NaLaSn2S6 (P4/mmm)

NaLaSn2S6 was modelled from RbLaTi2S6 (P4/mmm; itself made from BaTiO3 by substitution) by replacing Ti by Sn, then replacing Rb by Na.

Structure relaxed by PBEsol in the program VASP. Relaxed separately: the machine-learned potential PET-OMat-S.

Computing times, on virtual CPUs of a shared server
Method | k-points | One run
PBEsol (VASP) | 7×7×4 | 2.5 min on 2 CPUs
PET-OMat-S | n/a | under 1 s on 1 CPU
One run is the wall time to compute the 10-atom cell from scratch, at fixed geometry with those k-points, plus any analysis of its bands, orbitals and charges, which differs between methods.

A machine-learned potential finds that this structure, once disturbed, distorts and gains at least 138 meV per atom. The density of states is a broadened average over interpolated bands, and can be 20% or more from the value at the Fermi level itself. The formation energy's elemental references include the S8 molecule. The k-mesh alone can make changes of about 3% in the density of states, so its trend here is hardly resolved.

data_NaLaSn2S6
_symmetry_space_group_name_H-M 'P4/mmm'
_symmetry_Int_Tables_number 123
_cell_length_a 4.863
_cell_length_b 4.863
_cell_length_c 10.277
_cell_angle_alpha 90
_cell_angle_beta 90
_cell_angle_gamma 90
loop_
_atom_site_label
_atom_site_fract_x
_atom_site_fract_y
_atom_site_fract_z
S1 0 0 0
S2 0 0.5 0.1871
S3 0 0 0.5
Sn1 0 0 0.2566
Na1 0.5 0.5 0.5
La1 0.5 0.5 0

Formation energy (eV/atom): PBEsol gives −0.805, PET-OMat-S gives −0.750
Volume per atom (Å³): PBEsol gives 24.30, PET-OMat-S gives 25.27
Bulk modulus (GPa): PET-OMat-S gives 53
Density of states at E_F (states/eV per atom): PBEsol gives 0.18

It has no band gap in PBEsol, and the states at the Fermi level are mainly S p.

At 0 K, PET-OMat-S finds it unstable, with imaginary vibration at the zone centre (down to 117i cm⁻¹).